Crystal record: AgSe3 (P4/mmm)

AgSe3 was built from AuTe3 (P4/mmm) by replacing Te by Se, then replacing Au by Ag.

How was it computed?
We optimised the atoms and lattice with plane-wave PBE+D3(BJ) in VASP, keeping the symmetry. For comparison we relaxed it with LDA (GPAW).

Computing times, on virtual CPUs of a shared server
Method | k-points | One run
PBE+D3(BJ) (VASP) | 12×12×3 | not given
LDA (GPAW) | 12×12×3 | 52 s on 2 CPUs
r2SCAN+D3(BJ) (GPAW) | 12×12×3 | 2.1 min on 2 CPUs
One run is the wall time to compute the 4-atom cell from scratch, at fixed geometry with those k-points, plus any analysis of its bands, orbitals and charges, which differs between methods.

The density of states is a broadened average over interpolated bands, and can be 20% or more from the value at the Fermi level itself. PBE+D3(BJ): This metal's shear constants change too much with the k-mesh or smearing to give. The Fermi velocity is from interpolated bands, which at times puts it 10 to 20% too low.

What does the calculation predict?
Formation energy (eV/atom): PBE+D3(BJ) gives 0.120, LDA gives 0.095
Volume per atom (Å³): PBE+D3(BJ) gives 21.51, LDA gives 20.74
Density of states at E_F (states/eV per atom): PBE+D3(BJ) gives 0.44, LDA gives 0.42
Highest phonon at Γ (cm⁻¹): PBE+D3(BJ) gives 213
Mean Fermi velocity (10⁵ m/s): PBE+D3(BJ) gives 10.7, LDA gives 11.1

It has no band gap in PBE+D3(BJ), and the states at the Fermi level are mainly Se p.

What is known of its stability?
In PBE+D3(BJ) it is unstable against its elements.

Where are the atoms?
The crystal is tetragonal (P4/mmm). Its primitive cell in POSCAR format:
AgSe3
1.0
2.779 0 0
0 2.779 0
0 0 11.1436
Se Ag
3 1
Direct
0 0 0.2293
0 0 0.5
0 0 0.7707
0 0 0